BaTi2ZrO6 (P4/mmm)

The starting structure is that of LaAlO3 (Pm-3m), with La replaced by equal parts of Ba and Zr and Al replaced by Ti in one ordered arrangement.

VASP relaxed the cell in r2SCAN, with PBE PAW potentials (O, Ti_sv, Zr_sv, Ba_sv_GW), a 520 eV cutoff, Gaussian smearing of 0.1 eV. A copy was also relaxed with PBEsol (VASP) and the machine-learned potential SevenNet-0.

Computing times, on virtual CPUs of a shared Intel Xeon server
Method | k-points | One run
r2SCAN (VASP) | 9×9×5 | not given
r2SCAN (GPAW) | 9×9×5 | 4.8 min on 8 CPUs
PBEsol (VASP) | 9×9×5 | not given
LAK (VASP) | 9×9×5 | not given
rMS-RPBEl (VASP) | 9×9×5 | not given
SevenNet-0 | n/a | under 1 s on 1 CPU
PBEsol+DMFT (w2dynamics) | 10×10×6 | not given
One run is the wall time to compute the 10-atom cell from scratch, at fixed geometry with those k-points, plus any analysis of its bands, orbitals and charges, which differs between methods. DMFT's k-points and times are for primitive cells, which can have fewer atoms, and one run covers its bands and all the iterations of its loop.

A machine-learned potential finds that this structure, once disturbed, distorts and gains at least 153 meV per atom. The density of states is a broadened average over interpolated bands, and can be 20% or more from the value at the Fermi level itself.

data_BaTi2ZrO6
_symmetry_space_group_name_H-M 'P4/mmm'
_symmetry_Int_Tables_number 123
_cell_length_a 3.935
_cell_length_b 3.935
_cell_length_c 7.707
_cell_angle_alpha 90
_cell_angle_beta 90
_cell_angle_gamma 90
loop_
_atom_site_label
_atom_site_fract_x
_atom_site_fract_y
_atom_site_fract_z
O1 0 0.5 0.216
O2 0 0 0
O3 0 0 0.5
Ti1 0 0 0.2394
Zr1 0.5 0.5 0
Ba1 0.5 0.5 0.5

Formation energy (eV/atom): r2SCAN gives −3.087, PBEsol gives −2.921, SevenNet-0 gives −2.822
Volume per atom (Å³): r2SCAN gives 11.93, PBEsol gives 11.69, SevenNet-0 gives 12.27
Density of states at E_F (states/eV per atom): r2SCAN gives 0.49, PBEsol gives 0.47

It has no band gap in r2SCAN, and the states at the Fermi level are mainly Ti d and Zr d. Dynamical mean-field theory (PBEsol+DMFT in w2dynamics; U = 4.6 eV and J = 0.57 eV on Ti d; a static U of 8 eV on O p) describes the paramagnet at 600 K. Such results depend on U and J, and some true Mott insulators stay metals. The paramagnet is a Fermi liquid. It has a mass enhancement of 1.1 and no large unscreened d moment.

At 0 K, SevenNet-0 finds it unstable, with imaginary vibration at the zone centre (down to 186i cm⁻¹).